Crystal record: IrInS (Pmn21)

IrInS was modelled from IrGaS (Pmn21) by replacing Ga by In.

How was it computed?
r2SCAN: meta-GGA DFT (VASP), gave the structure
HSE06: hybrid DFT (VASP), at the r2SCAN geometry
PBEsol: plane-wave DFT (Quantum ESPRESSO), relaxed for itself
MACE-MPA-0: machine-learned potential, relaxed for itself

Computing times, on virtual CPUs of a shared Intel Xeon server
Method | k-points | One run
r2SCAN (VASP) | 8×4×4 | not given
PBEsol (Quantum ESPRESSO) | 8×4×4 | 2.3 min on 2 CPUs
MS2 (VASP) | 8×4×4 | not given
HSE06 (VASP) | 5×3×2 | not given
DD-PBE0 (VASP) | 5×3×2 | not given
MACE-MPA-0 | n/a | under 1 s on 1 CPU
One run is the wall time to compute the 6-atom cell from scratch, at fixed geometry with those k-points, plus any analysis of its bands, orbitals and charges, which differs between methods. One run of DD-PBE0 (VASP) leaves out the run for its permittivity.

Spin-orbit coupling is left out of the properties listed below, though the crystal holds Ir. The formation energy's elemental references include the S8 molecule.

Where are the atoms?
{"space_group": "Pmn21 (No. 31)", "abc_angstrom": [3.037, 5.729, 6.392], "angles": [90, 90, 90], "sites": [["S", "2a", 0, 0.4327, 0.7298], ["In", "2a", 0, 0.0725, 0.0008], ["Ir", "2a", 0, 0.3001, 0.3598]]}

What does the calculation predict?
Property | r2SCAN | HSE06 | PBEsol | MACE-MPA-0
Band gap (eV) | 0.58 | 1.04 | 0.42 | n/a
Formation energy (eV/atom) | −0.404 | n/a | −0.342 | −0.228
Volume per atom (Å³) | 18.54 | n/a | 17.95 | 19.07
Bulk modulus (GPa) | n/a | n/a | 133 | 105
Harmonic-mean hole mass (m_e) | 0.57 | n/a | 0.58 | n/a
Shear modulus (GPa) | n/a | n/a | 72 | 32
Debye temperature from elasticity (K) | n/a | n/a | 331 | 226

In r2SCAN the gap is indirect; the valence edge is mainly Ir d and S p; the conduction edge is mainly Ir d.

What is known of its stability?
At 0 K, PBEsol finds no imaginary vibration at the zone centre, though MACE-MPA-0 finds it unstable, with imaginary vibration in a supercell of 12 atoms (down to 71i cm⁻¹).